Relaxed structures: MoCoSi

Films of MoCoSi with (110) faces were cut to different thicknesses. Each has the bulk's composition, and bare surfaces. Indices refer to the conventional cell of the ordered crystal (F-43m). The in-plane lattice was held at the bulk's, and all atoms relaxed.

The (110) surface of MoCoSi (F-43m), 3.9 Å film, spin-polarized, relaxed in PBEsol (VASP):
6
Lattice="5.4902 0 0 0 3.8822 0 0 0 14.9413" pbc="T T F"
Si 4.156 0 6.463
Mo 1.341 0 6.623
Co 2.738 1.941 6.568
Mo 4.086 1.941 8.319
Co 5.483 0 8.373
Si 1.411 1.941 8.479

The (110) surface of MoCoSi (F-43m), 5.8 Å film, spin-polarized, relaxed in PBEsol (VASP):
9
Lattice="5.4902 0 0 0 3.8822 0 0 0 16.8827" pbc="T T F"
Si 4.139 0 6.432
Mo 1.354 0 6.554
Co 2.7 1.941 6.639
Co 0.049 0 8.441
Si 1.376 1.941 8.441
Mo 4.149 1.941 8.441
Co 2.7 1.941 10.243
Mo 1.354 0 10.329
Si 4.139 0 10.45

The (110) surface of MoCoSi (F-43m), 7.8 Å film, spin-polarized, relaxed in PBEsol (VASP):
12
Lattice="5.4902 0 0 0 3.8822 0 0 0 18.824" pbc="T T F"
Si 4.154 0 6.387
Mo 1.331 0 6.568
Co 2.707 1.941 6.642
Si 1.373 1.941 8.445
Mo 4.144 1.941 8.392
Co 0.017 0 8.467
Mo 1.399 0 10.432
Si 4.118 0 10.379
Co 2.762 1.941 10.357
Co 5.452 0 12.182
Mo 4.076 1.941 12.256
Si 1.408 1.941 12.437

The (110) surface of MoCoSi (F-43m), 9.7 Å film, spin-polarized, relaxed in PBEsol (VASP):
15
Lattice="5.4902 0 0 0 3.8822 0 0 0 20.7653" pbc="T T F"
Si 4.156 0 6.395
Mo 1.329 0 6.566
Co 2.708 1.941 6.648
Si 1.371 1.941 8.429
Mo 4.139 1.941 8.402
Co 0.021 0 8.487
Mo 1.387 0 10.383
Si 4.115 0 10.383
Co 2.736 1.941 10.383
Co 0.021 0 12.278
Si 1.371 1.941 12.336
Mo 4.139 1.941 12.363
Co 2.708 1.941 14.117
Mo 1.329 0 14.199
Si 4.156 0 14.37
